Relaxed structures: Pt4Au

In Pt4Au, every Pt atom was replaced by Ni or Pd. Each began in the structure of Pt4Au, and the atoms and the lattice relaxed within its symmetry.

Pt4Au (C2/m), relaxed in vdW-DF3-opt1 (Quantum ESPRESSO):
{"group": "C2/m", "cell": {"a": 4.828, "b": 2.787, "c": 11.7, "beta": 98.06}, "sites": [["Au", "2a", 0, 0, 0], ["Pt", "4i", 0.0984, 0.5, 0.7949], ["Pt", "4i", 0.1993, 0, 0.598]]}

Pt4Au (C2/m), relaxed in LDA (GPAW):
{"group": "C2/m", "cell": {"a": 4.789, "b": 2.763, "c": 11.547, "beta": 98.08}, "sites": [["Au", "2a", 0, 0, 0], ["Pt", "4i", 0.0984, 0.5, 0.7937], ["Pt", "4i", 0.1994, 0, 0.5977]]}

Pt4Au (C2/m), relaxed in r2SCAN+SOC (our DFT code):
{"group": "C2/m", "cell": {"a": 4.837, "b": 2.792, "c": 11.725, "beta": 97.96}, "sites": [["Au", "2a", 0, 0, 0], ["Pt", "4i", 0.0983, 0.5, 0.7948], ["Pt", "4i", 0.1992, 0, 0.598]]}

Pt4Au (C2/m), relaxed in HSE06 (our DFT code) (doubtful: this method may have relaxed the cell to another structure than the given one):
{"group": "C2/m", "cell": {"a": 4.776, "b": 2.78, "c": 11.809, "beta": 96.44}, "sites": [["Au", "2a", 0, 0, 0], ["Pt", "4i", 0.1058, 0.5, 0.7948], ["Pt", "4i", 0.2042, 0, 0.5979]]}

Pt4Au (C2/m), relaxed in optB88-vdW (SIESTA):
{"group": "C2/m", "cell": {"a": 4.891, "b": 2.826, "c": 11.872, "beta": 97.96}, "sites": [["Au", "2a", 0, 0, 0], ["Pt", "4i", 0.0974, 0.5, 0.7937], ["Pt", "4i", 0.1992, 0, 0.5976]]}

Ni4Au (C2/m), spin-polarized, relaxed in HSE06 (our DFT code):
{"group": "C2/m", "cell": {"a": 4.628, "b": 2.668, "c": 10.633, "beta": 98.42}, "sites": [["Au", "2a", 0, 0, 0], ["Ni", "4i", 0.0943, 0.5, 0.7829], ["Ni", "4i", 0.1978, 0, 0.5937]]}

Pd4Au (started in C2/m), relaxed in PBEsol (our DFT code) (doubtful: it relaxed to a cell whose proportions differ from the given one's by over 8%):
{"group": "R-3m", "cell": {"a": 2.77, "c": 33.959}, "sites": [["Au", "3a", 0, 0, 0], ["Pd", "6c", 0, 0, 0.1994], ["Pd", "6c", 0, 0, 0.4018]]}

Pd4Au (C2/m), relaxed in vdW-DF3-opt1 (Quantum ESPRESSO):
{"group": "C2/m", "cell": {"a": 4.825, "b": 2.786, "c": 11.492, "beta": 98.02}, "sites": [["Au", "2a", 0, 0, 0], ["Pd", "4i", 0.0982, 0.5, 0.7946], ["Pd", "4i", 0.1995, 0, 0.5983]]}

Pd4Au (C2/m), relaxed in LDA (GPAW):
{"group": "C2/m", "cell": {"a": 4.77, "b": 2.753, "c": 11.333, "beta": 98.08}, "sites": [["Au", "2a", 0, 0, 0], ["Pd", "4i", 0.0976, 0.5, 0.7932], ["Pd", "4i", 0.1992, 0, 0.5978]]}

Pd4Au (C2/m), relaxed in r2SCAN+SOC (our DFT code):
{"group": "C2/m", "cell": {"a": 4.838, "b": 2.794, "c": 11.518, "beta": 98.02}, "sites": [["Au", "2a", 0, 0, 0], ["Pd", "4i", 0.0981, 0.5, 0.7948], ["Pd", "4i", 0.1994, 0, 0.5983]]}

Pd4Au (C2/m), relaxed in optB88-vdW (SIESTA):
{"group": "C2/m", "cell": {"a": 4.888, "b": 2.824, "c": 11.625, "beta": 97.99}, "sites": [["Au", "2a", 0, 0, 0], ["Pd", "4i", 0.098, 0.5, 0.7937], ["Pd", "4i", 0.1996, 0, 0.598]]}

Ni4Au (C2/m), held on the lattice of Pt4Au, spin-polarized, relaxed in r2SCAN (our DFT code):
{"group": "C2/m", "cell": {"a": 4.831, "b": 2.79, "c": 11.763, "beta": 98.03}, "sites": [["Au", "2a", 0, 0, 0], ["Ni", "4i", 0.0851, 0.5, 0.7499], ["Ni", "4i", 0.1958, 0, 0.5856]]}

Ni4Au (C2/m), held on the lattice of Pt4Au, spin-polarized, relaxed in PBEsol (our DFT code):
{"group": "C2/m", "cell": {"a": 4.811, "b": 2.775, "c": 11.648, "beta": 98.08}, "sites": [["Au", "2a", 0, 0, 0], ["Ni", "4i", 0.0865, 0.5, 0.7558], ["Ni", "4i", 0.1965, 0, 0.5878]]}

Ni4Au (C2/m), held on the lattice of Pt4Au, spin-polarized, relaxed in HSE06 (our DFT code):
{"group": "C2/m", "cell": {"a": 4.795, "b": 2.769, "c": 11.842, "beta": 97.72}, "sites": [["Au", "2a", 0, 0, 0], ["Ni", "4i", 0.096, 0.5, 0.7741], ["Ni", "4i", 0.1977, 0, 0.5919]]}
